Relaxed structures: Mg3GaAlN4

One point defect at a time was put into Mg3GaAlN4: Mg vacancy (site 1 of 3); Al-on-Mg antisite (site 3 of 3); Ga vacancy. The perfect cell has 36 atoms. Its lattice was held, and the atoms relaxed.

Mg3GaAlN4 (Cc), relaxed in PBEsol:
{"group": "Cc", "cell": {"a": 9.997, "b": 7.253, "c": 5.496, "beta": 90.51}, "sites": [["Al", "4a", 0.3107, 0.1242, 0.3915], ["Ga", "4a", 0.1892, 0.3737, 0.6104], ["Mg", "4a", 0.1131, 0.1238, 0.0338], ["Mg", "4a", 0.3895, 0.3762, 0.9685], ["Mg", "4a", 0.4997, 0.0977, 0.7503], ["N", "4a", 0.119, 0.1577, 0.4271], ["N", "4a", 0.1363, 0.4036, 0.9403], ["N", "4a", 0.3583, 0.0919, 0.0652], ["N", "4a", 0.3842, 0.3355, 0.5629]]}

A neutral Al-on-Mg antisite (site 3 of 3) in Mg3GaAlN4 (Cc), 36-atom cell, relaxed in PBEsol:
36
Lattice="0 -7.2532 0 4.959 3.6266 5.4874 -5.0378 3.6266 5.5045" pbc="T T T"
Mg -0.018 -2.913 1.347
Ga -1.906 -4.524 2.15
N 1.347 -4.305 2.428
N 1.164 -1.196 2.359
Mg -1.126 -0.914 2.615
Mg 1.084 0.875 2.867
N -1.171 -3.022 3.16
N -1.179 1.188 3.194
Al 1.858 -2.709 3.327
Al 0.01 -4.346 4.151
Ga 3.054 0.951 4.839
Ga -1.936 -2.699 4.886
N 1.285 -3.024 5.089
N 1.077 1.281 5.075
N -3.89 -2.432 5.164
N -3.623 0.663 5.163
Mg 3.848 -2.725 5.317
Mg -1.183 0.88 5.334
Mg 1.079 -0.875 5.646
Mg -3.978 2.73 5.656
N 3.515 -0.688 5.787
N -1.305 2.935 5.76
N -1.246 -1.145 5.925
N 3.757 2.48 5.923
Al -3.161 -0.91 6.122
Al 1.858 2.724 6.118
Mg -0.039 4.361 6.868
Ga -1.916 2.689 7.589
N 1.109 -1.189 7.9
N 1.395 2.952 7.913
Mg -1.2 -0.91 8.077
Mg 0.93 0.888 8.428
N -1.417 4.312 8.538
N -1.264 1.131 8.657
Al 1.847 4.539 8.859
Mg -0.079 2.949 9.621

A neutral Al-on-Mg antisite (site 3 of 3) in Mg3GaAlN4 (Cc), 36-atom cell, relaxed in r2SCAN:
36
Lattice="0 -7.2303 0 4.9616 3.6152 5.4946 -5.0339 3.6152 5.5058" pbc="T T T"
Mg -0.016 -2.91 1.352
Ga -1.9 -4.516 2.155
N 1.354 -4.288 2.42
N 1.171 -1.193 2.36
Mg -1.122 -0.913 2.604
Mg 1.085 0.875 2.888
N -1.168 -3.015 3.165
N -1.186 1.17 3.197
Al 1.863 -2.702 3.326
Al 0.014 -4.317 4.167
Ga 3.061 0.951 4.847
Ga -1.934 -2.687 4.888
N 1.291 -3.015 5.087
N 1.085 1.279 5.078
N -3.884 -2.425 5.162
N -3.625 0.659 5.154
Mg 3.853 -2.716 5.314
Mg -1.178 0.878 5.321
Mg 1.09 -0.87 5.67
Mg -3.976 2.721 5.674
N 3.519 -0.684 5.8
N -1.301 2.928 5.764
N -1.248 -1.137 5.932
N 3.755 2.478 5.937
Al -3.157 -0.904 6.118
Al 1.862 2.718 6.122
Mg -0.037 4.347 6.874
Ga -1.908 2.679 7.594
N 1.119 -1.187 7.902
N 1.391 2.943 7.909
Mg -1.203 -0.908 8.069
Mg 0.927 0.882 8.449
N -1.412 4.297 8.547
N -1.262 1.123 8.67
Al 1.85 4.518 8.861
Mg -0.077 2.941 9.628

A neutral Ga vacancy in Mg3GaAlN4 (Cc), 36-atom cell, spin-polarized, relaxed in PBEsol:
35
Lattice="0 -7.2532 0 4.959 3.6266 5.4874 -5.0378 3.6266 5.5045" pbc="T T T"
Mg 0.084 -2.911 1.216
Ga -1.835 -4.614 2.059
N 1.396 -4.29 2.323
N 1.107 -1.17 2.409
Mg -1.094 -0.93 2.511
N -1.323 -2.951 2.85
Mg 0.956 0.988 2.957
N -1.228 1.108 3.109
Al 1.752 -2.748 3.377
Mg -0.376 -4.079 4.246
Ga 3.041 0.928 4.845
N -3.581 0.606 5.103
N 1.098 1.173 5.12
N 1.204 -2.959 5.157
N -3.954 -2.453 5.2
Mg 3.906 -2.8 5.325
Mg -1.16 0.878 5.302
Mg -3.634 2.779 5.635
Mg 1.016 -0.864 5.741
N 3.565 -0.742 5.719
N 3.675 2.471 5.849
N -1.493 2.825 5.916
Al -3.009 -1.046 6.03
N -1.136 -1.02 6.054
Al 1.739 2.71 6.077
Mg -0.319 4.383 6.709
Ga -1.986 2.692 7.735
N 1.345 2.91 7.89
N 1.182 -1.132 7.96
Mg -0.985 -0.8 8.159
N -1.373 4.349 8.572
Mg 1.556 0.91 8.666
N -1.388 1.155 8.77
Al 1.8 4.506 8.79
Mg -0.043 2.844 9.579

A neutral Ga vacancy in Mg3GaAlN4 (Cc), 36-atom cell, spin-polarized, relaxed in r2SCAN:
35
Lattice="0 -7.2303 0 4.9616 3.6152 5.4946 -5.0339 3.6152 5.5058" pbc="T T T"
Mg 0.068 -2.897 1.193
Ga -1.812 -4.609 2.064
N 1.374 -4.274 2.321
N 1.094 -1.165 2.391
Mg -1.082 -0.927 2.467
N -1.286 -2.951 2.842
Mg 0.953 0.973 2.994
N -1.212 1.095 3.121
Al 1.716 -2.72 3.379
Mg -0.391 -4.047 4.271
Ga 3.031 0.912 4.855
N -3.572 0.592 5.093
N 1.094 1.169 5.143
N 1.189 -2.942 5.157
N -3.92 -2.458 5.191
Mg 3.905 -2.788 5.301
Mg -1.166 0.879 5.297
Mg -3.664 2.744 5.636
N 3.588 -0.753 5.725
Mg 1.019 -0.855 5.794
N 3.685 2.472 5.822
N -1.512 2.841 5.924
Al -3.017 -1.028 6.026
N -1.15 -1.005 6.107
Al 1.754 2.712 6.071
Mg -0.297 4.358 6.749
Ga -2.018 2.705 7.744
N 1.368 2.903 7.882
N 1.208 -1.136 7.978
Mg -0.93 -0.822 8.213
N -1.391 4.331 8.586
Mg 1.616 0.914 8.669
N -1.42 1.139 8.755
Al 1.834 4.48 8.796
Mg -0.034 2.86 9.551
